Computed properties of Hf2Cu2PbSiAs2 (P-4m2)

This crystal was built from Hf2Cu2GeSiAs2 (P-4m2) by replacing Ge by Pb.

Method
r2SCAN: meta-GGA DFT (our DFT code), gave the structure
HSE06: hybrid DFT (our DFT code), relaxed for itself
PBEsol: plane-wave DFT (our DFT code), relaxed for itself
PET-OMat-S: machine-learned potential, relaxed for itself

Computing times, on virtual CPUs of a shared AMD EPYC server
Method | k-points | One run
r2SCAN (our DFT code) | 11×11×4 | 2.3 min on 1 CPU
r2SCAN (GPAW) | 11×11×4 | not given
PBEsol (our DFT code) | 11×11×4 | 59 s on 1 CPU
mBEEF (VASP) | 11×11×4 | not given
r2SCAN+SOC (our DFT code) | 11×11×4 | 2.2 min on 2 CPUs
HISS (our DFT code) | 9×9×3 | 73 s on 6 CPUs
HSE06 (our DFT code) | 9×9×3 | 72 s on 6 CPUs
PET-OMat-S | n/a | 1.1 s on 1 CPU
One run is the wall time to compute the 8-atom cell from scratch, at fixed geometry with those k-points, plus any analysis of its bands, orbitals and charges, which differs between methods.

HSE06 tends to make a metal's bands too wide and its moments too large, so a GGA is often nearer to measurement. The density of states is a broadened average over interpolated bands, and can be 20% or more from the value at the Fermi level itself.

Structure
The crystal is tetragonal (P-4m2). Its primitive cell in extended XYZ format, in Å:
8
Lattice="3.7936 0 0 0 3.7936 0 0 0 9.6323" pbc="T T T"
Si 0 0 4.816
Cu 0 0 0
Cu 1.897 1.897 0
Pb 1.897 1.897 4.816
As 0 1.897 7.97
As 1.897 0 1.662
Hf 0 1.897 2.539
Hf 1.897 0 7.094

Stability
At 0 K, PBEsol finds no imaginary vibration at the zone centre.

Properties
Formation energy (eV/atom): r2SCAN gives −0.343, HSE06 gives −0.398, PBEsol gives −0.346, PET-OMat-S gives −0.281
Volume per atom (Å³): r2SCAN gives 17.33, HSE06 gives 17.38, PBEsol gives 16.90, PET-OMat-S gives 17.56
Bulk modulus (GPa): r2SCAN gives 121, PBEsol gives 126, PET-OMat-S gives 118
Density of states at E_F (states/eV per atom): r2SCAN gives 0.12, HSE06 gives 0.09, PBEsol gives 0.13
Shear modulus (GPa): r2SCAN gives 64, PBEsol gives 68, PET-OMat-S gives 50
Debye temperature from elasticity (K): r2SCAN gives 319, PBEsol gives 325, PET-OMat-S gives 282
Highest phonon at Γ (cm⁻¹): HSE06 gives 324, PBEsol gives 323, PET-OMat-S gives 296

It has no band gap in r2SCAN. It has none in HISS or HSE06 either.